Relaxed structures: HfB2

Biaxial strain was applied to HfB2 in the (10-10) plane. Positive strain is tensile. The atoms and the rest of the lattice relaxed, so that the only stress is the imposed one.

HfB2 (P6/mmm), relaxed in r2SCAN+D3(BJ)+SOC (our DFT code):
{"group": "P6/mmm", "cell": {"a": 3.125, "c": 3.461}, "sites": [["B", "2d", "1/3", "2/3", 0.5], ["Hf", "1a", 0, 0, 0]]}

HfB2 (P6/mmm), +0.75% biaxial strain in the (10-10) plane, relaxed in r2SCAN (our DFT code):
{"group": "Cmmm", "cell": {"a": 3.159, "b": 5.42, "c": 3.507}, "sites": [["B", "4j", 0, 0.3334, 0.5], ["Hf", "2a", 0, 0, 0]]}

HfB2 (P6/mmm), +0.75% biaxial strain in the (10-10) plane, relaxed in PBEsol (VASP):
{"group": "Cmmm", "cell": {"a": 3.15, "b": 5.402, "c": 3.475}, "sites": [["B", "4j", 0, 0.3334, 0.5], ["Hf", "2a", 0, 0, 0]]}

HfB2 (P6/mmm), +0.75% biaxial strain in the (10-10) plane, relaxed in OFR2 (VASP):
{"group": "Cmmm", "cell": {"a": 3.157, "b": 5.414, "c": 3.494}, "sites": [["B", "4j", 0, 0.3334, 0.5], ["Hf", "2a", 0, 0, 0]]}

HfB2 (P6/mmm), +0.75% biaxial strain in the (10-10) plane, relaxed in r2SCAN+D3(BJ)+SOC (our DFT code):
{"group": "Cmmm", "cell": {"a": 3.148, "b": 5.401, "c": 3.486}, "sites": [["B", "4j", 0, 0.3334, 0.5], ["Hf", "2a", 0, 0, 0]]}

HfB2 (P6/mmm), +0.75% biaxial strain in the (10-10) plane, relaxed in HSE06 (our DFT code):
{"group": "Cmmm", "cell": {"a": 3.159, "b": 5.42, "c": 3.502}, "sites": [["B", "4j", 0, 0.3334, 0.5], ["Hf", "2a", 0, 0, 0]]}

HfB2 (P6/mmm), +1.5% biaxial strain in the (10-10) plane, relaxed in r2SCAN (our DFT code):
{"group": "Cmmm", "cell": {"a": 3.183, "b": 5.409, "c": 3.533}, "sites": [["B", "4j", 0, 0.3335, 0.5], ["Hf", "2a", 0, 0, 0]]}

HfB2 (P6/mmm), +1.5% biaxial strain in the (10-10) plane, relaxed in PBEsol (VASP):
{"group": "Cmmm", "cell": {"a": 3.173, "b": 5.39, "c": 3.501}, "sites": [["B", "4j", 0, 0.3334, 0.5], ["Hf", "2a", 0, 0, 0]]}

HfB2 (P6/mmm), +1.5% biaxial strain in the (10-10) plane, relaxed in OFR2 (VASP):
{"group": "Cmmm", "cell": {"a": 3.18, "b": 5.401, "c": 3.52}, "sites": [["B", "4j", 0, 0.3335, 0.5], ["Hf", "2a", 0, 0, 0]]}

HfB2 (P6/mmm), +1.5% biaxial strain in the (10-10) plane, relaxed in r2SCAN+D3(BJ)+SOC (our DFT code):
{"group": "Cmmm", "cell": {"a": 3.172, "b": 5.39, "c": 3.512}, "sites": [["B", "4j", 0, 0.3335, 0.5], ["Hf", "2a", 0, 0, 0]]}

HfB2 (P6/mmm), +1.5% biaxial strain in the (10-10) plane, relaxed in HSE06 (our DFT code):
{"group": "Cmmm", "cell": {"a": 3.183, "b": 5.409, "c": 3.528}, "sites": [["B", "4j", 0, 0.3335, 0.5], ["Hf", "2a", 0, 0, 0]]}

HfB2 (P6/mmm), +2.25% biaxial strain in the (10-10) plane, relaxed in r2SCAN (our DFT code):
{"group": "Cmmm", "cell": {"a": 3.206, "b": 5.398, "c": 3.559}, "sites": [["B", "4j", 0, 0.3336, 0.5], ["Hf", "2a", 0, 0, 0]]}

HfB2 (P6/mmm), +2.25% biaxial strain in the (10-10) plane, relaxed in PBEsol (VASP):
{"group": "Cmmm", "cell": {"a": 3.197, "b": 5.378, "c": 3.527}, "sites": [["B", "4j", 0, 0.3334, 0.5], ["Hf", "2a", 0, 0, 0]]}

HfB2 (P6/mmm), +2.25% biaxial strain in the (10-10) plane, relaxed in WC (GPAW):
{"group": "Cmmm", "cell": {"a": 3.201, "b": 5.386, "c": 3.543}, "sites": [["B", "4j", 0, 0.3335, 0.5], ["Hf", "2a", 0, 0, 0]]}

HfB2 (P6/mmm), +2.25% biaxial strain in the (10-10) plane, relaxed in OFR2 (VASP):
{"group": "Cmmm", "cell": {"a": 3.204, "b": 5.389, "c": 3.546}, "sites": [["B", "4j", 0, 0.3335, 0.5], ["Hf", "2a", 0, 0, 0]]}

HfB2 (P6/mmm), +2.25% biaxial strain in the (10-10) plane, relaxed in r2SCAN+D3(BJ)+SOC (our DFT code):
{"group": "Cmmm", "cell": {"a": 3.195, "b": 5.379, "c": 3.538}, "sites": [["B", "4j", 0, 0.3336, 0.5], ["Hf", "2a", 0, 0, 0]]}

HfB2 (P6/mmm), +2.25% biaxial strain in the (10-10) plane, relaxed in HSE06 (our DFT code):
{"group": "Cmmm", "cell": {"a": 3.206, "b": 5.399, "c": 3.554}, "sites": [["B", "4j", 0, 0.3336, 0.5], ["Hf", "2a", 0, 0, 0]]}

HfB2 (P6/mmm), +2.25% biaxial strain in the (10-10) plane, other dimensions held, relaxed in r2SCAN (our DFT code):
{"group": "Cmmm", "cell": {"a": 3.206, "b": 5.432, "c": 3.559}, "sites": [["B", "4j", 0, 0.3336, 0.5], ["Hf", "2a", 0, 0, 0]]}

HfB2 (P6/mmm), +2.25% biaxial strain in the (10-10) plane, other dimensions held, relaxed in PBEsol (VASP):
{"group": "Cmmm", "cell": {"a": 3.197, "b": 5.415, "c": 3.527}, "sites": [["B", "4j", 0, 0.3334, 0.5], ["Hf", "2a", 0, 0, 0]]}

HfB2 (P6/mmm), +2.25% biaxial strain in the (10-10) plane, other dimensions held, relaxed in OFR2 (VASP):
{"group": "Cmmm", "cell": {"a": 3.204, "b": 5.427, "c": 3.546}, "sites": [["B", "4j", 0, 0.3335, 0.5], ["Hf", "2a", 0, 0, 0]]}

HfB2 (P6/mmm), +2.25% biaxial strain in the (10-10) plane, other dimensions held, relaxed in r2SCAN+D3(BJ)+SOC (our DFT code):
{"group": "Cmmm", "cell": {"a": 3.195, "b": 5.413, "c": 3.538}, "sites": [["B", "4j", 0, 0.3336, 0.5], ["Hf", "2a", 0, 0, 0]]}

HfB2 (P6/mmm), +2.25% biaxial strain in the (10-10) plane, other dimensions held, relaxed in HSE06 (our DFT code):
{"group": "Cmmm", "cell": {"a": 3.206, "b": 5.431, "c": 3.554}, "sites": [["B", "4j", 0, 0.3336, 0.5], ["Hf", "2a", 0, 0, 0]]}
